Computed properties of TaMn3Ge2C2 (P3m1)

TaMn3Ge2C2 was derived from VMn3Ga2C2 (P3m1) by replacing Ga by Ge, then replacing V by Ta.

Method
r2SCAN: meta-GGA DFT, gave the structure
HSE06: hybrid DFT, relaxed for itself
PBEsol: plane-wave DFT, relaxed for itself
SevenNet-l3i5: machine-learned potential, relaxed for itself

Computing times, on virtual CPUs of a shared AMD EPYC server
Method | k-points | One run
r2SCAN | 15×15×3 | 2.3 min on 1 CPU
PBEsol | 15×15×3 | 1.9 min on 1 CPU
r2SCAN+rVV10 | 15×15×3 | 1.8 min on 1 CPU
HSE06 | 12×12×3 | 2.2 min on 12 CPUs
SevenNet-l3i5 | n/a | under 1 s on 1 CPU
PBEsol+DMFT (w2dynamics) | 18×18×4 | not given
One run is the wall time to compute the 8-atom cell from scratch, at fixed geometry with those k-points, plus any analysis of its bands, orbitals and charges, which differs between methods. DMFT's k-points and times are for primitive cells, which can have fewer atoms, and one run covers its bands and all the iterations of its loop.

r2SCAN tends to overstate a metal's moments. The formation energy's elemental references include diamond-cubic C and antiferromagnetic fcc Mn. HSE06 tends to make a metal's bands too wide and its moments too large, so a GGA is often nearer to measurement. The density of states is a broadened average over interpolated bands, and can be 20% or more from the value at the Fermi level itself. The spins were started parallel, and another order may lie lower.

Structure
The crystal is trigonal (P3m1). Its primitive cell in extended XYZ format, in Å:
8
Lattice="3.0604 0 0 -1.5302 2.6504 0 0 0 11.8339" pbc="T T T"
C 1.53 0.883 4.992
C 1.53 0.883 10.674
Ta 0 0 0.052
Mn 0 0 4.008
Mn 0 1.767 5.984
Mn 0 1.767 9.651
Ge 0 0 7.827
Ge 0 1.767 2.154

Properties
Property | r2SCAN | HSE06 | PBEsol | SevenNet-l3i5
Formation energy (eV/atom) | −0.164 | n/a | −0.229 | −0.176
Spin moment per atom (μB) | 0.81 | 1.28 | 0.58 | n/a
Volume per atom (Å³) | 12.00 | n/a | 11.52 | 11.95
Bulk modulus (GPa) | n/a | n/a | 202 | 177
Density of states at E_F (states/eV per atom) | 0.33 | 0.28 | 0.60 | n/a
Shear modulus (GPa) | n/a | n/a | 92 | 53
Debye temperature from elasticity (K) | n/a | n/a | 465 | 356

It has no band gap in r2SCAN. It has none in HSE06 either. Dynamical mean-field theory (PBEsol+DMFT in w2dynamics; U = 6 eV and J = 0.76 eV on Mn d) describes the paramagnet at 600 K. Such results depend on U and J. The paramagnet is a bad metal, in which d electrons of Mn scatter too strongly to form quasiparticles, so it has no mass enhancement. It has unscreened d moments of up to 1.7 μB.

Stability
At 0 K, r2SCAN finds no imaginary vibration at the zone centre, though SevenNet-l3i5 finds a vibration that is very soft or unstable.